Relaxed structures: Mg2Cd4Se3Te3

In Mg2Cd4Se3Te3, one Mg atom in 6 (next to 3 Se and 1 Te) was replaced by Zn, In or Sb. All runs used one cell of 36 atoms, in which the atoms and the lattice relaxed.

Mg2Cd4Se3Te3 (Cm), relaxed in r2SCAN:
{"group": "Cm", "cell": {"a": 16.488, "b": 4.459, "c": 10.594, "beta": 105.44}, "sites": [["Cd", "2a", 0.0508, 0.5, 0.1182], ["Cd", "2a", 0.1168, 0.5, 0.7142], ["Cd", "2a", 0.2839, 0, 0.0555], ["Cd", "2a", 0.3836, 0.5, 0.7809], ["Mg", "2a", 0.2154, 0, 0.4515], ["Mg", "2a", 0.4495, 0.5, 0.3793], ["Se", "2a", 0.0712, 0, 0.2693], ["Se", "2a", 0.2369, 0.5, 0.589], ["Se", "2a", 0.4036, 0, 0.9299], ["Te", "2a", 0.0118, 0, 0.6482], ["Te", "2a", 0.1793, 0.5, 0.9866], ["Te", "2a", 0.3473, 0, 0.3275]]}

Mg2Cd4Se3Te3 (Cm), relaxed in PBEsol:
{"group": "Cm", "cell": {"a": 16.369, "b": 4.428, "c": 10.502, "beta": 105.43}, "sites": [["Cd", "2a", 0.0511, 0.5, 0.1169], ["Cd", "2a", 0.1165, 0.5, 0.7146], ["Cd", "2a", 0.2839, 0, 0.0553], ["Cd", "2a", 0.3841, 0.5, 0.7818], ["Mg", "2a", 0.2146, 0, 0.4525], ["Mg", "2a", 0.4493, 0.5, 0.3781], ["Se", "2a", 0.0711, 0, 0.2666], ["Se", "2a", 0.2374, 0.5, 0.5915], ["Se", "2a", 0.4038, 0, 0.93], ["Te", "2a", 0.012, 0, 0.6487], ["Te", "2a", 0.1799, 0.5, 0.9865], ["Te", "2a", 0.3464, 0, 0.3275]]}

Mg2Cd4Se3Te3 (Cm), relaxed in HSE06:
{"group": "Cm", "cell": {"a": 16.505, "b": 4.462, "c": 10.602, "beta": 105.45}, "sites": [["Cd", "2a", 0.0509, 0.5, 0.1182], ["Cd", "2a", 0.1167, 0.5, 0.714], ["Cd", "2a", 0.2837, 0, 0.0554], ["Cd", "2a", 0.3837, 0.5, 0.7808], ["Mg", "2a", 0.2155, 0, 0.4513], ["Mg", "2a", 0.4494, 0.5, 0.3797], ["Se", "2a", 0.071, 0, 0.2692], ["Se", "2a", 0.2368, 0.5, 0.5892], ["Se", "2a", 0.4036, 0, 0.93], ["Te", "2a", 0.012, 0, 0.6482], ["Te", "2a", 0.1794, 0.5, 0.9865], ["Te", "2a", 0.3473, 0, 0.3275]]}

Mg2Cd4Se3Te3 (Cm), relaxed in CAM-B3LYP:
{"group": "Cm", "cell": {"a": 16.519, "b": 4.461, "c": 10.61, "beta": 105.52}, "sites": [["Cd", "2a", 0.0512, 0.5, 0.118], ["Cd", "2a", 0.1164, 0.5, 0.7144], ["Cd", "2a", 0.2835, 0, 0.0556], ["Cd", "2a", 0.3841, 0.5, 0.7802], ["Mg", "2a", 0.2161, 0, 0.4507], ["Mg", "2a", 0.4492, 0.5, 0.3802], ["Se", "2a", 0.0707, 0, 0.2702], ["Se", "2a", 0.2364, 0.5, 0.5891], ["Se", "2a", 0.4033, 0, 0.9302], ["Te", "2a", 0.012, 0, 0.6479], ["Te", "2a", 0.1793, 0.5, 0.9865], ["Te", "2a", 0.3477, 0, 0.3272]]}

Zn substituting for Mg (next to 3 Se and 1 Te) in Mg2Cd4Se3Te3 (Cm), 1 in 6, relaxed in r2SCAN:
36
Lattice="-2.8418 0 10.188 8.2262 -6.6635 0.0061 8.2262 6.6635 0.0061" pbc="T T T"
Cd 12.72 -2.221 0.596
Cd 4.519 0.005 0.568
Cd 12.746 2.217 0.574
Cd 8.739 -4.434 1.233
Cd 8.739 -0.008 1.233
Cd 8.734 4.442 1.207
Se 8.711 -2.221 2.821
Se 0.385 -0.005 2.752
Se 8.612 2.226 2.758
Te 4.789 -4.428 3.342
Te 4.789 -0.014 3.342
Te 4.709 4.442 3.377
Mg 6.359 -2.221 3.888
Mg 14.519 -0.006 3.887
Mg 6.292 2.227 3.881
Zn 10.534 -2.221 4.581
Mg 2.26 0.025 4.593
Mg 10.487 2.196 4.599
Se 2.226 2.311 5.948
Se 2.219 -2.221 5.992
Se 10.452 -0.09 5.954
Te 6.546 -2.221 6.625
Te -1.642 0.012 6.611
Te 6.584 2.209 6.617
Cd 8.137 -4.413 7.258
Cd 8.137 -0.029 7.258
Cd 8.118 4.442 7.276
Cd 12.308 -0.02 7.95
Cd 4.081 2.242 7.944
Cd 4.064 -2.221 7.976
Se 4.004 -4.454 9.483
Se 4.004 0.011 9.483
Se 3.982 4.442 9.495
Te 0.149 -2.221 10.05
Te 8.368 0.003 10.045
Te 0.142 2.218 10.039

Zn substituting for Mg (next to 3 Se and 1 Te) in Mg2Cd4Se3Te3 (Cm), 1 in 6, relaxed in PBEsol:
36
Lattice="-2.8213 0 10.0933 8.1682 -6.6157 0.0064 8.1682 6.6157 0.0064" pbc="T T T"
Cd 12.632 -2.205 0.591
Cd 4.488 0.005 0.565
Cd 12.656 2.2 0.571
Cd 8.686 -4.401 1.209
Cd 8.686 -0.01 1.209
Cd 8.682 4.41 1.183
Se 0.388 -0.004 2.7
Se 8.556 2.209 2.706
Se 8.667 -2.205 2.778
Te 4.74 -4.392 3.315
Te 4.74 -0.018 3.315
Te 4.659 4.41 3.348
Mg 6.321 -2.205 3.842
Mg 14.414 -0.006 3.838
Mg 6.246 2.211 3.831
Zn 10.452 -2.205 4.544
Mg 2.227 0.03 4.563
Mg 10.395 2.175 4.57
Se 10.38 -0.103 5.915
Se 2.212 2.308 5.909
Se 2.204 -2.205 5.958
Te 6.496 -2.205 6.572
Te -1.628 0.014 6.554
Te 6.54 2.191 6.56
Cd 8.076 -4.379 7.192
Cd 8.076 -0.032 7.192
Cd 8.055 4.41 7.211
Cd 4.037 -2.205 7.913
Cd 12.227 -0.021 7.882
Cd 4.059 2.226 7.876
Se 3.976 -4.423 9.397
Se 3.976 0.012 9.397
Se 3.955 4.41 9.408
Te 0.15 2.203 9.945
Te 0.158 -2.205 9.956
Te 8.318 0.003 9.952

Zn substituting for Mg (next to 3 Se and 1 Te) in Mg2Cd4Se3Te3 (Cm), 1 in 6, relaxed in HSE06:
36
Lattice="-2.845 0 10.1961 8.2368 -6.6719 0.0065 8.2368 6.6719 0.0065" pbc="T T T"
Cd 12.736 -2.224 0.593
Cd 4.522 0.004 0.569
Cd 12.759 2.22 0.576
Cd 8.75 -4.442 1.231
Cd 8.75 -0.006 1.231
Cd 8.745 4.448 1.21
Se 8.712 -2.224 2.814
Se 0.386 -0.004 2.753
Se 8.623 2.228 2.759
Te 4.794 -4.435 3.346
Te 4.794 -0.013 3.346
Te 4.723 4.448 3.375
Mg 6.361 -2.224 3.892
Mg 14.537 -0.005 3.892
Mg 6.3 2.229 3.886
Zn 10.545 -2.224 4.586
Mg 2.263 0.023 4.597
Mg 10.5 2.201 4.603
Se 2.222 -2.224 6.001
Se 10.466 -0.08 5.968
Se 2.229 2.304 5.962
Te 6.562 -2.224 6.628
Te -1.641 0.01 6.614
Te 6.595 2.214 6.62
Cd 8.144 -4.423 7.266
Cd 8.144 -0.025 7.266
Cd 8.129 4.448 7.282
Cd 4.077 -2.224 7.979
Cd 12.33 -0.018 7.958
Cd 4.093 2.242 7.952
Se 4.007 -4.457 9.491
Se 4.007 0.009 9.491
Se 3.988 4.448 9.502
Te 0.144 2.221 10.048
Te 0.15 -2.224 10.058
Te 8.381 0.003 10.055

Zn substituting for Mg (next to 3 Se and 1 Te) in Mg2Cd4Se3Te3 (Cm), 1 in 6, relaxed in CAM-B3LYP:
36
Lattice="-2.8517 0 10.2032 8.2433 -6.6718 0.0029 8.2433 6.6718 0.0029" pbc="T T T"
Cd 12.74 -2.224 0.587
Cd 4.52 0.002 0.568
Cd 12.764 2.222 0.571
Cd 8.761 -4.443 1.225
Cd 8.761 -0.005 1.225
Cd 8.754 4.448 1.206
Se 8.704 -2.224 2.816
Se 0.378 -0.004 2.764
Se 8.622 2.228 2.766
Te 4.804 -4.437 3.341
Te 4.804 -0.011 3.341
Te 4.735 4.448 3.37
Mg 6.356 -2.224 3.896
Mg 14.544 -0.004 3.895
Mg 6.301 2.228 3.892
Zn 10.562 -2.224 4.578
Mg 2.276 0.021 4.59
Mg 10.519 2.203 4.593
Se 2.216 -2.224 6.002
Se 10.464 -0.074 5.97
Se 2.221 2.298 5.967
Te 6.571 -2.224 6.624
Te -1.645 0.008 6.616
Te 6.598 2.216 6.619
Cd 8.14 -4.425 7.272
Cd 8.14 -0.022 7.272
Cd 8.128 4.448 7.287
Cd 4.101 2.241 7.95
Cd 4.09 -2.224 7.973
Cd 12.344 -0.017 7.953
Se 4.001 -4.456 9.496
Se 4.001 0.008 9.496
Se 3.983 4.448 9.507
Te 0.143 -2.224 10.066
Te 8.383 0.003 10.06
Te 0.14 2.221 10.057

In substituting for Mg (next to 3 Se and 1 Te) in Mg2Cd4Se3Te3 (Cm), 1 in 6, relaxed in r2SCAN:
36
Lattice="-2.8154 0 10.2551 8.2642 -6.7278 0.0381 8.2642 6.7278 0.0381" pbc="T T T"
Cd 12.789 -2.243 0.581
Cd 4.535 -0.015 0.584
Cd 12.799 2.258 0.622
Cd 8.746 -4.512 1.216
Cd 8.746 0.027 1.216
Cd 8.748 4.485 1.276
Se 8.595 -2.243 2.683
Se 0.434 0.008 2.767
Se 8.698 2.235 2.805
Te 4.913 4.485 3.326
Te 4.812 -4.496 3.374
Te 4.812 0.011 3.374
Mg 6.322 -2.243 3.912
Mg 6.389 2.212 3.936
Mg 14.653 0.03 3.974
Mg 2.289 -0.035 4.647
In 10.536 -2.243 4.682
Mg 10.553 2.277 4.685
Se 2.264 -2.243 6.064
Se 2.262 2.135 6.148
Se 10.526 0.108 6.186
Te -1.63 -0.018 6.65
Te 6.672 -2.243 6.664
Te 6.634 2.26 6.688
Cd 8.152 -4.508 7.402
Cd 8.152 0.022 7.402
Cd 8.194 4.485 7.384
Cd 4.166 -2.243 8.013
Cd 12.422 0.015 8.12
Cd 4.158 2.228 8.082
Se 4.049 -4.467 9.553
Se 4.049 -0.018 9.553
Se 4.065 4.485 9.57
Te 0.173 -2.243 10.138
Te 0.191 2.232 10.143
Te 8.455 0.011 10.181

In substituting for Mg (next to 3 Se and 1 Te) in Mg2Cd4Se3Te3 (Cm), 1 in 6, relaxed in PBEsol:
36
Lattice="-2.7908 0 10.1668 8.2037 -6.6756 0.041 8.2037 6.6756 0.041" pbc="T T T"
Cd 12.691 -2.225 0.58
Cd 4.503 -0.016 0.579
Cd 12.707 2.241 0.62
Cd 8.69 -4.477 1.198
Cd 8.69 0.026 1.198
Cd 8.691 4.45 1.257
Se 8.556 -2.225 2.651
Se 0.437 0.007 2.716
Se 8.641 2.218 2.757
Te 4.761 -4.46 3.346
Te 4.761 0.01 3.346
Te 4.857 4.45 3.301
Mg 6.281 -2.225 3.871
Mg 14.546 0.033 3.936
Mg 6.342 2.193 3.895
In 10.453 -2.225 4.646
Mg 2.254 -0.028 4.62
Mg 10.458 2.253 4.661
Se 2.255 -2.225 6.039
Se 2.249 2.144 6.111
Se 10.453 0.081 6.152
Te 6.62 -2.225 6.617
Te -1.611 -0.017 6.598
Te 6.593 2.243 6.639
Cd 8.09 -4.467 7.344
Cd 8.09 0.016 7.344
Cd 8.137 4.45 7.33
Cd 4.143 -2.225 7.959
Cd 4.14 2.215 8.022
Cd 12.343 0.01 8.063
Se 4.025 -4.435 9.475
Se 4.025 -0.016 9.475
Se 4.038 4.45 9.496
Te 0.182 -2.225 10.052
Te 8.405 0.013 10.095
Te 0.201 2.212 10.054

In substituting for Mg (next to 3 Se and 1 Te) in Mg2Cd4Se3Te3 (Cm), 1 in 6, relaxed in HSE06:
36
Lattice="-2.8187 0 10.2676 8.2697 -6.7327 0.037 8.2697 6.7327 0.037" pbc="T T T"
Cd 12.798 -2.244 0.576
Cd 4.532 -0.015 0.585
Cd 12.802 2.259 0.622
Cd 8.753 -4.513 1.22
Cd 8.753 0.025 1.22
Cd 8.752 4.488 1.274
Se 8.608 -2.244 2.7
Se 0.432 0.006 2.768
Se 8.702 2.238 2.805
Te 4.914 4.488 3.327
Te 4.815 -4.497 3.377
Te 4.815 0.008 3.377
Mg 6.326 -2.244 3.923
Mg 6.39 2.213 3.941
Mg 14.66 0.032 3.978
In 10.553 -2.244 4.686
Mg 2.289 -0.038 4.652
Mg 10.559 2.282 4.689
Se 2.263 -2.244 6.079
Se 2.264 2.142 6.145
Se 10.534 0.102 6.182
Te 6.674 -2.244 6.674
Te -1.63 -0.015 6.655
Te 6.639 2.259 6.692
Cd 8.158 -4.51 7.406
Cd 8.158 0.021 7.406
Cd 8.193 4.488 7.391
Cd 4.168 -2.244 8.028
Cd 12.432 0.019 8.125
Cd 4.163 2.226 8.088
Se 4.048 -4.471 9.57
Se 4.048 -0.017 9.57
Se 4.067 4.488 9.576
Te 0.17 -2.244 10.148
Te 8.459 0.01 10.188
Te 0.19 2.235 10.151

Sb substituting for Mg (next to 3 Se and 1 Te) in Mg2Cd4Se3Te3 (Cm), 1 in 6, spin-polarized, relaxed in r2SCAN:
36
Lattice="-2.8551 0 10.2513 8.2933 -6.7448 0.0142 8.2933 6.7448 0.0142" pbc="T T T"
Cd 12.905 -2.248 0.625
Cd 4.555 -0.013 0.571
Cd 12.848 2.261 0.585
Cd 8.818 -4.562 1.147
Cd 8.818 0.066 1.147
Cd 8.783 4.497 1.223
Se 8.514 -2.248 2.565
Se 0.453 0.005 2.738
Se 8.747 2.243 2.752
Te 4.847 -4.525 3.358
Te 4.847 0.028 3.358
Te 4.929 4.497 3.352
Mg 6.302 -2.248 3.904
Mg 14.711 -0.019 3.882
Mg 6.418 2.268 3.868
Mg 2.319 -0.07 4.597
Mg 10.613 2.318 4.611
Sb 10.118 -2.248 4.851
Se 2.252 -2.248 6.046
Se 10.532 0.231 6.191
Se 2.239 2.017 6.176
Te -1.651 -0.022 6.625
Te 6.642 2.27 6.639
Te 6.685 -2.248 6.662
Cd 8.201 4.497 7.341
Cd 8.15 -4.545 7.393
Cd 8.15 0.049 7.393
Cd 4.174 -2.248 7.986
Cd 4.194 2.23 8.05
Cd 12.487 0.018 8.064
Se 4.037 -4.485 9.53
Se 4.037 -0.011 9.53
Se 4.062 4.497 9.514
Te 0.161 -2.248 10.12
Te 0.2 2.261 10.146
Te 8.493 -0.013 10.161

Sb substituting for Mg (next to 3 Se and 1 Te) in Mg2Cd4Se3Te3 (Cm), 1 in 6, spin-polarized, relaxed in PBEsol:
36
Lattice="-2.796 0 10.1787 8.1878 -6.7071 0.0325 8.1878 6.7071 0.0325" pbc="T T T"
Cd 12.691 -2.236 0.638
Cd 4.514 -0.023 0.566
Cd 12.702 2.259 0.598
Cd 8.712 -4.558 1.17
Cd 8.712 0.086 1.17
Cd 8.683 4.471 1.227
Se 8.495 -2.236 2.556
Se 0.41 -0.014 2.711
Se 8.598 2.25 2.744
Te 4.778 -4.483 3.332
Te 4.778 0.011 3.332
Te 4.688 4.471 3.367
Mg 6.271 -2.236 3.865
Mg 14.463 -0.035 3.893
Mg 6.275 2.271 3.86
Mg 2.263 -0.086 4.57
Mg 10.451 2.322 4.602
Sb 10.029 -2.236 4.875
Se 2.264 -2.236 6.039
Se 2.263 2.005 6.145
Se 10.451 0.231 6.178
Te 6.691 -2.236 6.607
Te -1.615 -0.033 6.58
Te 6.572 2.269 6.612
Cd 8.123 4.471 7.316
Cd 8.083 -4.543 7.351
Cd 8.083 0.072 7.351
Cd 4.191 -2.236 7.937
Cd 4.166 2.223 8.05
Cd 12.354 0.013 8.082
Se 4.033 -4.447 9.473
Se 4.033 -0.024 9.473
Se 4.013 4.471 9.492
Te 0.191 -2.236 10.047
Te 8.415 0.01 10.098
Te 0.228 2.226 10.066

Sb substituting for Mg (next to 3 Se and 1 Te) in Mg2Cd4Se3Te3 (Cm), 1 in 6, spin-polarized, relaxed in HSE06:
36
Lattice="-2.8577 0 10.258 8.2996 -6.7517 0.0138 8.2996 6.7517 0.0138" pbc="T T T"
Cd 12.911 -2.251 0.623
Cd 4.556 -0.012 0.573
Cd 12.856 2.263 0.587
Cd 8.825 -4.565 1.151
Cd 8.825 0.064 1.151
Cd 8.792 4.501 1.221
Se 8.524 -2.251 2.582
Se 0.453 0.004 2.737
Se 8.753 2.247 2.751
Te 4.851 -4.53 3.361
Te 4.851 0.029 3.361
Te 4.933 4.501 3.351
Mg 6.301 -2.251 3.911
Mg 14.721 -0.023 3.885
Mg 6.421 2.273 3.871
Mg 2.32 -0.071 4.602
Mg 10.62 2.321 4.615
Sb 10.125 -2.251 4.854
Se 2.256 -2.251 6.055
Se 10.536 0.224 6.187
Se 2.237 2.027 6.173
Te -1.652 -0.022 6.628
Te 6.648 2.273 6.642
Te 6.697 -2.251 6.666
Cd 8.204 4.501 7.344
Cd 8.156 -4.553 7.396
Cd 8.156 0.052 7.396
Cd 4.184 -2.251 7.992
Cd 4.195 2.231 8.05
Cd 12.495 0.019 8.064
Se 4.04 -4.491 9.538
Se 4.04 -0.011 9.538
Se 4.063 4.501 9.518
Te 0.163 -2.251 10.125
Te 8.498 -0.012 10.165
Te 0.199 2.263 10.152

Sb substituting for Mg (next to 3 Se and 1 Te) in Mg2Cd4Se3Te3 (Cm), 1 in 6, spin-polarized, relaxed in CAM-B3LYP:
36
Lattice="-2.8814 0 10.2615 8.3209 -6.7575 0.0006 8.3209 6.7575 0.0006" pbc="T T T"
Cd 12.943 -2.253 0.585
Cd 4.562 -0.01 0.567
Cd 12.883 2.263 0.568
Cd 8.853 -4.567 1.14
Cd 8.853 0.062 1.14
Cd 8.824 4.505 1.197
Se 8.526 -2.253 2.594
Se 0.452 0.006 2.743
Se 8.773 2.246 2.744
Te 5.024 4.505 3.301
Te 4.861 -4.532 3.353
Te 4.861 0.027 3.353
Mg 6.29 -2.252 3.911
Mg 14.764 -0.01 3.866
Mg 6.443 2.262 3.865
Mg 2.332 -0.072 4.599
Mg 10.652 2.324 4.599
Sb 10.175 -2.253 4.816
Se 2.242 -2.252 6.049
Se 10.531 0.245 6.174
Se 2.21 2.007 6.174
Te -1.675 -0.023 6.632
Te 6.646 2.275 6.633
Te 6.693 -2.252 6.662
Cd 8.204 4.505 7.329
Cd 8.148 -4.563 7.39
Cd 8.148 0.058 7.39
Cd 4.18 -2.253 7.986
Cd 12.509 0.024 8.029
Cd 4.188 2.229 8.029
Se 4.031 -4.495 9.537
Se 4.031 -0.01 9.537
Se 4.056 4.505 9.5
Te 0.152 -2.252 10.122
Te 8.499 -0.012 10.155
Te 0.178 2.264 10.155
